Relaxed structures: Sc2GeTe

In Sc2GeTe, one Te atom in 7 was replaced by As or Sb. All runs used one cell of 28 atoms, in which the atoms and the lattice relaxed.

Sc2GeTe (R-3m), relaxed in r2SCAN+D3(BJ):
{"group": "R-3m", "cell": {"a": 3.99, "c": 19.971}, "sites": [["Ge", "3a", 0, 0, 0], ["Sc", "6c", 0, 0, 0.2609], ["Te", "3b", 0, 0, 0.5]]}

Sc2GeTe (R-3m), relaxed in HSE06:
{"group": "R-3m", "cell": {"a": 4.009, "c": 20.08}, "sites": [["Ge", "3a", 0, 0, 0], ["Sc", "6c", 0, 0, 0.2613], ["Te", "3b", 0, 0, 0.5]]}

Sc2GeTe (R-3m), relaxed in HISS:
{"group": "R-3m", "cell": {"a": 4.011, "c": 20.079}, "sites": [["Ge", "3a", 0, 0, 0], ["Sc", "6c", 0, 0, 0.2618], ["Te", "3b", 0, 0, 0.5]]}

As substituting for Te in Sc2GeTe (R-3m), 1 in 7, relaxed in r2SCAN:
{"group": "R-3", "cell": {"a": 10.568, "c": 19.97}, "sites": [["As", "3b", 0, 0, 0.5], ["Ge", "3a", 0, 0, 0], ["Ge", "18f", 0.0434, 0.2385, 0.6675], ["Sc", "6c", 0, 0, 0.2613], ["Sc", "18f", 0.0429, 0.2248, 0.4103], ["Sc", "18f", 0.0497, 0.24, 0.9277], ["Te", "18f", 0.0487, 0.2379, 0.1669]]}

As substituting for Te in Sc2GeTe (R-3m), 1 in 7, relaxed in PBEsol:
{"group": "R-3", "cell": {"a": 10.416, "c": 19.728}, "sites": [["As", "3b", 0, 0, 0.5], ["Ge", "3a", 0, 0, 0], ["Ge", "18f", 0.0426, 0.2388, 0.6676], ["Sc", "6c", 0, 0, 0.2606], ["Sc", "18f", 0.0419, 0.2247, 0.411], ["Sc", "18f", 0.0501, 0.2398, 0.9266], ["Te", "18f", 0.0491, 0.2378, 0.1671]]}

As substituting for Te in Sc2GeTe (R-3m), 1 in 7, relaxed in r2SCAN+D3(BJ):
{"group": "R-3", "cell": {"a": 10.495, "c": 19.85}, "sites": [["As", "3a", 0, 0, 0], ["Ge", "3b", 0, 0, 0.5], ["Ge", "18f", 0.0433, 0.8048, 0.1676], ["Sc", "6c", 0, 0, 0.239], ["Sc", "18f", 0.0428, 0.8178, 0.9104], ["Sc", "18f", 0.0497, 0.8098, 0.4274], ["Te", "18f", 0.0488, 0.8109, 0.6669]]}

As substituting for Te in Sc2GeTe (R-3m), 1 in 7, relaxed in HSE06:
{"group": "R-3", "cell": {"a": 10.554, "c": 19.927}, "sites": [["As", "3b", 0, 0, 0.5], ["Ge", "3a", 0, 0, 0], ["Ge", "18f", 0.043, 0.2386, 0.6676], ["Sc", "6c", 0, 0, 0.2614], ["Sc", "18f", 0.0424, 0.2245, 0.4103], ["Sc", "18f", 0.0498, 0.24, 0.9278], ["Te", "18f", 0.0487, 0.2377, 0.1669]]}

Sb substituting for Te in Sc2GeTe (R-3m), 1 in 7, relaxed in r2SCAN:
{"group": "R-3", "cell": {"a": 10.612, "c": 20.113}, "sites": [["Ge", "3a", 0, 0, 0], ["Ge", "18f", 0.0466, 0.2386, 0.667], ["Sb", "3b", 0, 0, 0.5], ["Sc", "6c", 0, 0, 0.2611], ["Sc", "18f", 0.0464, 0.2347, 0.4074], ["Sc", "18f", 0.0484, 0.2387, 0.9277], ["Te", "18f", 0.0474, 0.2374, 0.1667]]}

Sb substituting for Te in Sc2GeTe (R-3m), 1 in 7, relaxed in PBEsol:
{"group": "R-3", "cell": {"a": 10.461, "c": 19.866}, "sites": [["Ge", "3b", 0, 0, 0.5], ["Ge", "18f", 0.0466, 0.808, 0.1669], ["Sb", "3a", 0, 0, 0], ["Sc", "6c", 0, 0, 0.2399], ["Sc", "18f", 0.0464, 0.8109, 0.908], ["Sc", "18f", 0.0484, 0.8099, 0.4267], ["Te", "18f", 0.0476, 0.81, 0.6668]]}

Sb substituting for Te in Sc2GeTe (R-3m), 1 in 7, relaxed in r2SCAN+D3(BJ):
{"group": "R-3", "cell": {"a": 10.541, "c": 19.986}, "sites": [["Ge", "3b", 0, 0, 0.5], ["Ge", "18f", 0.0466, 0.808, 0.167], ["Sb", "3a", 0, 0, 0], ["Sc", "6c", 0, 0, 0.2392], ["Sc", "18f", 0.0464, 0.8114, 0.9075], ["Sc", "18f", 0.0483, 0.8097, 0.4274], ["Te", "18f", 0.0475, 0.81, 0.6667]]}

Sb substituting for Te in Sc2GeTe (R-3m), 1 in 7, relaxed in HSE06:
{"group": "R-3", "cell": {"a": 10.597, "c": 20.069}, "sites": [["Ge", "3b", 0, 0, 0.5], ["Ge", "18f", 0.0464, 0.8077, 0.1671], ["Sb", "3a", 0, 0, 0], ["Sc", "6c", 0, 0, 0.2388], ["Sc", "18f", 0.0462, 0.8117, 0.9074], ["Sc", "18f", 0.0484, 0.8097, 0.4277], ["Te", "18f", 0.0474, 0.8102, 0.6668]]}

Sb substituting for Te in Sc2GeTe (R-3m), 1 in 7, relaxed in HISS:
{"group": "R-3", "cell": {"a": 10.602, "c": 20.058}, "sites": [["Ge", "3b", 0, 0, 0.5], ["Ge", "18f", 0.0464, 0.8076, 0.1672], ["Sb", "3a", 0, 0, 0], ["Sc", "6c", 0, 0, 0.2384], ["Sc", "18f", 0.0462, 0.812, 0.907], ["Sc", "18f", 0.0483, 0.8096, 0.4282], ["Te", "18f", 0.0472, 0.8101, 0.6667]]}
